Relaxed structures: TaNbVN3

One point defect at a time was put into TaNbVN3: N vacancy (next to 3 Nb and 3 V); Ta-on-V antisite; Ta vacancy. The perfect cell has 24 atoms. Its lattice was held, and the atoms relaxed.

TaNbVN3 (P3m1), relaxed in PBE (VASP):
{"group": "P3m1", "cell": {"a": 2.901, "c": 8.431}, "sites": [["N", "1c", "2/3", "1/3", 0.3339], ["N", "1c", "2/3", "1/3", 0.6778], ["N", "1c", "2/3", "1/3", 0.9881], ["Nb", "1a", 0, 0, 0.1603], ["Ta", "1a", 0, 0, 0.5061], ["V", "1a", 0, 0, 0.8337]]}

A neutral N vacancy (next to 3 Nb and 3 V) in TaNbVN3 (P3m1), 24-atom cell, spin-polarized, relaxed in PBE (VASP):
{"group": "P3m1", "cell": {"a": 5.802, "c": 8.431}, "sites": [["N", "1a", 0, 0, 0.3142], ["N", "1a", 0, 0, 0.6667], ["N", "3d", 0.0004, 0.5002, 0.324], ["N", "3d", 0.0006, 0.5003, 0.6659], ["N", "3d", 0.0012, 0.5006, 0.0114], ["Nb", "1c", "2/3", "1/3", 0.841], ["Nb", "3d", 0.1671, 0.3342, 0.8386], ["Ta", "1c", "2/3", "1/3", 0.4942], ["Ta", "3d", 0.1661, 0.3322, 0.4936], ["V", "1c", "2/3", "1/3", 0.1662], ["V", "3d", 0.1714, 0.3427, 0.1684]]}

A neutral Ta-on-V antisite in TaNbVN3 (P3m1), 24-atom cell, relaxed in PBE (VASP):
{"group": "P3m1", "cell": {"a": 5.802, "c": 8.431}, "sites": [["N", "1b", "1/3", "2/3", 0.011], ["N", "1b", "1/3", "2/3", 0.3232], ["N", "1b", "1/3", "2/3", 0.6662], ["N", "3d", 0.3352, 0.1676, 0.6662], ["N", "3d", 0.3361, 0.168, 0.3257], ["N", "3d", 0.3366, 0.1683, 0.0082], ["Nb", "1a", 0, 0, 0.8355], ["Nb", "3d", 0.5, 0, 0.8388], ["Ta", "1a", 0, 0, 0.166], ["Ta", "1a", 0, 0, 0.4982], ["Ta", "3d", 0.5, 0.0001, 0.4948], ["V", "3d", 0.0032, 0.5016, 0.1663]]}

A neutral Ta vacancy in TaNbVN3 (P3m1), 24-atom cell, spin-polarized, relaxed in PBE (VASP):
{"group": "P3m1", "cell": {"a": 5.802, "c": 8.431}, "sites": [["N", "1b", "1/3", "2/3", 0.0136], ["N", "1b", "1/3", "2/3", 0.3294], ["N", "1b", "1/3", "2/3", 0.6601], ["N", "3d", 0.3306, 0.1653, 0.0115], ["N", "3d", 0.3487, 0.1743, 0.6682], ["N", "3d", 0.3488, 0.1744, 0.3193], ["Nb", "1a", 0, 0, 0.8261], ["Nb", "3d", 0.5013, 0.0026, 0.8395], ["Ta", "3d", 0.5059, 0.0119, 0.4941], ["V", "1a", 0, 0, 0.1783], ["V", "3d", 0.5026, 0.0052, 0.1669]]}
